Relaxed structures: Pt3Au

Films of Pt3Au with (110) faces were cut to different thicknesses. Each has the bulk's composition, and bare surfaces. Indices refer to the conventional cell of the ordered crystal (P4/mmm). On the cubic axes of the simpler crystal in which Pt and Au aren't told apart, (110) is of the type {100}. The in-plane lattice was held at the bulk's, and all atoms relaxed.

The (110) surface of Pt3Au (P4/mmm), 3.9 Å film, relaxed in r2SCAN (VASP):
8
Lattice="8.0833 0 0 0 3.962 0 0 0 14.9684" pbc="T T F"
Au 4.042 1.981 6.433
Pt 0 1.981 6.539
Pt 1.934 0 6.562
Pt 6.15 0 6.562
Pt 0 0 8.429
Pt 1.934 1.981 8.407
Pt 6.15 1.981 8.407
Au 4.042 0 8.535

The (110) surface of Pt3Au (P4/mmm), 3.9 Å film, relaxed in PBEsol (VASP):
8
Lattice="7.995 0 0 0 3.9368 0 0 0 14.9684" pbc="T T F"
Au 3.997 1.968 6.446
Pt 0 1.968 6.546
Pt 1.925 0 6.568
Pt 6.07 0 6.568
Pt 0 0 8.423
Pt 1.925 1.968 8.4
Pt 6.07 1.968 8.4
Au 3.997 0 8.523

The (110) surface of Pt3Au (P4/mmm), 5.9 Å film, relaxed in r2SCAN (VASP):
12
Lattice="8.0833 0 0 0 3.962 0 0 0 16.9367" pbc="T T F"
Au 4.042 1.981 6.313
Pt 1.956 0 6.581
Pt 6.128 0 6.581
Pt 0 1.981 6.622
Pt 0 0 8.468
Au 4.042 0 8.468
Pt 2.061 1.981 8.468
Pt 6.022 1.981 8.468
Pt 0 1.981 10.315
Pt 1.956 0 10.355
Pt 6.128 0 10.355
Au 4.042 1.981 10.624

The (110) surface of Pt3Au (P4/mmm), 5.9 Å film, relaxed in PBEsol (VASP):
12
Lattice="7.995 0 0 0 3.9368 0 0 0 16.9367" pbc="T T F"
Au 3.997 1.968 6.345
Pt 1.944 0 6.592
Pt 6.051 0 6.592
Pt 0 1.968 6.622
Pt 0 0 8.468
Au 3.997 0 8.468
Pt 2.026 1.968 8.468
Pt 5.969 1.968 8.468
Pt 1.944 0 10.344
Pt 6.051 0 10.344
Pt 0 1.968 10.315
Au 3.997 1.968 10.592

The (110) surface of Pt3Au (P4/mmm), 7.9 Å film, relaxed in r2SCAN (VASP):
16
Lattice="8.0833 0 0 0 3.962 0 0 0 18.9051" pbc="T T F"
Au 4.042 1.981 6.337
Pt 1.912 0 6.581
Pt 6.172 0 6.581
Pt 0 1.981 6.583
Au 4.042 0 8.41
Pt 0 0 8.511
Pt 2.007 1.981 8.479
Pt 6.077 1.981 8.479
Pt 2.007 0 10.426
Pt 6.077 0 10.426
Pt 0 1.981 10.394
Au 4.042 1.981 10.495
Pt 0 0 12.322
Pt 1.912 1.981 12.324
Pt 6.172 1.981 12.324
Au 4.042 0 12.568

The (110) surface of Pt3Au (P4/mmm), 7.9 Å film, relaxed in PBEsol (VASP):
16
Lattice="7.995 0 0 0 3.9368 0 0 0 18.9051" pbc="T T F"
Au 3.997 1.968 6.373
Pt 1.904 0 6.595
Pt 6.091 0 6.595
Pt 0 1.968 6.599
Au 3.997 0 8.426
Pt 0 0 8.512
Pt 1.983 1.968 8.48
Pt 6.012 1.968 8.48
Pt 1.983 0 10.425
Pt 6.012 0 10.425
Pt 0 1.968 10.393
Au 3.997 1.968 10.479
Pt 0 0 12.306
Pt 1.904 1.968 12.31
Pt 6.091 1.968 12.31
Au 3.997 0 12.532
